Relaxed structures: NaCuMnSe2

Biaxial strain was applied to NaCuMnSe2 in the (001) plane. Positive strain is tensile. Indices refer to the conventional cell of the ordered crystal (Cm). On the hexagonal axes of the simpler crystal in which Mn and Cu aren't told apart, (001) is of the type {0001}. The atoms and the rest of the lattice relaxed, so that the only stress is the imposed one.

NaCuMnSe2 (Cm), spin-polarized, relaxed in r2SCAN (VASP):
{"group": "Cm", "cell": {"a": 7.085, "b": 4.093, "c": 7.146, "beta": 90.06}, "sites": [["Cu", "2a", 0.3336, 0, 0.6419], ["Mn", "2a", 0.1641, 0.5, 0.4031], ["Na", "2a", 0.0014, 0, 0.9946], ["Se", "2a", 0.1669, 0.5, 0.7497], ["Se", "2a", 0.334, 0, 0.2711]]}

NaCuMnSe2 (Cm), spin-polarized, relaxed in PBEsol (GPAW):
{"group": "Cm", "cell": {"a": 6.947, "b": 4.024, "c": 7.132, "beta": 90.14}, "sites": [["Cu", "2a", 0.3335, 0, 0.6311], ["Mn", "2a", 0.1632, 0.5, 0.4066], ["Na", "2a", 0.0012, 0, 0.9985], ["Se", "2a", 0.1668, 0.5, 0.7487], ["Se", "2a", 0.3352, 0, 0.2756]]}

NaCuMnSe2 (Cm), -1.6% biaxial strain in the (001) plane, spin-polarized, relaxed in r2SCAN (VASP):
{"group": "Cm", "cell": {"a": 16.062, "b": 4.027, "c": 6.971, "beta": 115.67}, "sites": [["Cu", "2a", 0.3192, 0, 0.6537], ["Cu", "2a", 0.3199, 0.5, 0.1546], ["Mn", "2a", 0.2034, 0, 0.8681], ["Mn", "2a", 0.2034, 0.5, 0.3677], ["Na", "2a", 0.498, 0.5, 0.9973], ["Na", "2a", 0.4981, 0, 0.497], ["Se", "2a", 0.1345, 0.5, 0.9692], ["Se", "2a", 0.1347, 0, 0.4694], ["Se", "2a", 0.3746, 0, 0.0416], ["Se", "2a", 0.3746, 0.5, 0.5419]]}

NaCuMnSe2 (Cm), -1.6% biaxial strain in the (001) plane, spin-polarized, relaxed in PBEsol (GPAW):
{"group": "Cm", "cell": {"a": 15.982, "b": 3.96, "c": 6.836, "beta": 115.23}, "sites": [["Cu", "2a", 0.3139, 0, 0.9801], ["Cu", "2a", 0.3142, 0.5, 0.4803], ["Mn", "2a", 0.2051, 0.5, 0.0425], ["Mn", "2a", 0.2051, 0, 0.5422], ["Na", "2a", 0.4998, 0, 0.4986], ["Na", "2a", 0.4999, 0.5, 0.9986], ["Se", "2a", 0.137, 0.5, 0.3018], ["Se", "2a", 0.1371, 0, 0.8019], ["Se", "2a", 0.3741, 0.5, 0.2071], ["Se", "2a", 0.3742, 0, 0.7073]]}

NaCuMnSe2 (Cm), -0.8% biaxial strain in the (001) plane, spin-polarized, relaxed in r2SCAN (VASP):
{"group": "Cm", "cell": {"a": 16.009, "b": 4.06, "c": 7.028, "beta": 116.02}, "sites": [["Cu", "2a", 0.3199, 0.5, 0.1542], ["Cu", "2a", 0.3202, 0, 0.6546], ["Mn", "2a", 0.2026, 0, 0.8656], ["Mn", "2a", 0.2026, 0.5, 0.3665], ["Na", "2a", 0.4976, 0, 0.4988], ["Na", "2a", 0.4976, 0.5, 0.9984], ["Se", "2a", 0.135, 0, 0.4687], ["Se", "2a", 0.1354, 0.5, 0.9693], ["Se", "2a", 0.3748, 0, 0.0422], ["Se", "2a", 0.3748, 0.5, 0.542]]}

NaCuMnSe2 (Cm), -0.8% biaxial strain in the (001) plane, spin-polarized, relaxed in PBEsol (GPAW):
{"group": "Cm", "cell": {"a": 15.914, "b": 3.992, "c": 6.891, "beta": 115.54}, "sites": [["Cu", "2a", 0.3147, 0, 0.9811], ["Cu", "2a", 0.3149, 0.5, 0.4812], ["Mn", "2a", 0.2042, 0.5, 0.0412], ["Mn", "2a", 0.2042, 0, 0.5411], ["Na", "2a", 0.4995, 0, 0.4983], ["Na", "2a", 0.4996, 0.5, 0.9983], ["Se", "2a", 0.1374, 0.5, 0.3022], ["Se", "2a", 0.1374, 0, 0.8022], ["Se", "2a", 0.3742, 0.5, 0.2073], ["Se", "2a", 0.3742, 0, 0.7074]]}

NaCuMnSe2 (Cm), +0.8% biaxial strain in the (001) plane, spin-polarized, relaxed in r2SCAN (VASP):
{"group": "Cm", "cell": {"a": 7.141, "b": 4.125, "c": 7.105, "beta": 90.13}, "sites": [["Cu", "2a", 0.333, 0, 0.642], ["Mn", "2a", 0.1643, 0.5, 0.402], ["Na", "2a", 0.002, 0, 0.9939], ["Se", "2a", 0.1667, 0.5, 0.7503], ["Se", "2a", 0.3339, 0, 0.2722]]}

NaCuMnSe2 (Cm), +0.8% biaxial strain in the (001) plane, spin-polarized, relaxed in PBEsol (GPAW):
{"group": "Cm", "cell": {"a": 7.003, "b": 4.056, "c": 7.086, "beta": 90.17}, "sites": [["Cu", "2a", 0.3332, 0, 0.6326], ["Mn", "2a", 0.1635, 0.5, 0.4048], ["Na", "2a", 0.0012, 0, 0.9978], ["Se", "2a", 0.1668, 0.5, 0.7489], ["Se", "2a", 0.3353, 0, 0.2763]]}

NaCuMnSe2 (Cm), +1.6% biaxial strain in the (001) plane, spin-polarized, relaxed in r2SCAN (VASP):
{"group": "Cm", "cell": {"a": 7.198, "b": 4.158, "c": 7.063, "beta": 90.15}, "sites": [["Cu", "2a", 0.3328, 0, 0.6425], ["Mn", "2a", 0.1645, 0.5, 0.4007], ["Na", "2a", 0.0021, 0, 0.993], ["Se", "2a", 0.1666, 0.5, 0.7509], ["Se", "2a", 0.334, 0, 0.2734]]}

NaCuMnSe2 (Cm), +1.6% biaxial strain in the (001) plane, spin-polarized, relaxed in PBEsol (GPAW):
{"group": "Cm", "cell": {"a": 7.058, "b": 4.088, "c": 7.04, "beta": 90.19}, "sites": [["Cu", "2a", 0.3331, 0, 0.6341], ["Mn", "2a", 0.1637, 0.5, 0.403], ["Na", "2a", 0.0012, 0, 0.9972], ["Se", "2a", 0.1668, 0.5, 0.7492], ["Se", "2a", 0.3353, 0, 0.2769]]}

NaCuMnSe2 (Cm), +1.6% biaxial strain in the (001) plane, other dimensions held, spin-polarized, relaxed in r2SCAN (VASP):
{"group": "Cm", "cell": {"a": 15.995, "b": 4.158, "c": 7.198, "beta": 116.69}, "sites": [["Cu", "2a", 0.3212, 0, 0.9884], ["Cu", "2a", 0.3212, 0.5, 0.4884], ["Mn", "2a", 0.201, 0.5, 0.0366], ["Mn", "2a", 0.2011, 0, 0.5367], ["Na", "2a", 0.4958, 0, 0.4935], ["Na", "2a", 0.496, 0.5, 0.9937], ["Se", "2a", 0.1375, 0, 0.8035], ["Se", "2a", 0.1376, 0.5, 0.3036], ["Se", "2a", 0.3745, 0.5, 0.2079], ["Se", "2a", 0.3746, 0, 0.708]]}

NaCuMnSe2 (Cm), +1.6% biaxial strain in the (001) plane, other dimensions held, spin-polarized, relaxed in PBEsol (GPAW):
{"group": "Cm", "cell": {"a": 15.899, "b": 4.088, "c": 7.058, "beta": 116.21}, "sites": [["Cu", "2a", 0.3165, 0, 0.9832], ["Cu", "2a", 0.3165, 0.5, 0.4833], ["Mn", "2a", 0.2023, 0.5, 0.0388], ["Mn", "2a", 0.2024, 0, 0.5388], ["Na", "2a", 0.4983, 0, 0.497], ["Na", "2a", 0.4983, 0.5, 0.9971], ["Se", "2a", 0.1395, 0, 0.8042], ["Se", "2a", 0.1395, 0.5, 0.3042], ["Se", "2a", 0.3736, 0.5, 0.2068], ["Se", "2a", 0.3736, 0, 0.7069]]}
